Hf6CN5 (P-3m1)

The starting structure is that of HfN (Fm-3m), with 1/6 of the N replaced by C in one ordered arrangement.

Structure relaxed by PBE in the program VASP. Relaxed separately: the machine-learned potential PET-MAD-S 1.6.

Computing times, on virtual CPUs of a shared server
Method | k-points | One run
PBE (VASP) | 10×10×2 | 3.7 min on 1 CPU
LAK (VASP) | 10×10×2 | 2.6 min on 8 CPUs
PET-MAD-S 1.6 | n/a | under 1 s on 1 CPU
One run is the wall time to compute the 12-atom cell from scratch, at fixed geometry with those k-points, plus any analysis of its bands, orbitals and charges, which differs between methods.

The formation energy's elemental references include diamond-cubic C. The density of states is a broadened average over interpolated bands, and can be 20% or more from the value at the Fermi level itself.

{"space_group": "P-3m1 (No. 164)", "abc_angstrom": [3.222, 3.222, 15.77], "angles": [90, 90, 120], "sites": [["C", "1b", 0, 0, 0.5], ["N", "2d", 0.6667, 0.3333, 0.3297], ["N", "2d", 0.3333, 0.6667, 0.1657], ["N", "1a", 0, 0, 0], ["Hf", "2d", 0.3333, 0.6667, 0.4175], ["Hf", "2c", 0, 0, 0.2479], ["Hf", "2d", 0.6667, 0.3333, 0.0835]]}

At 0 K, PET-MAD-S 1.6 finds no imaginary vibration in a supercell of 48 atoms.

Property | Method and value
Formation energy (eV/atom) | PBE gives −1.652, PET-MAD-S 1.6 gives −1.803
Volume per atom (Å³) | PBE gives 11.82, PET-MAD-S 1.6 gives 11.78
Bulk modulus (GPa) | PET-MAD-S 1.6 gives 226
Density of states within 0.4 eV of E_F (states/eV per atom) | PBE gives 0.28

It has no band gap in PBE, and the states at the Fermi level are mainly Hf d.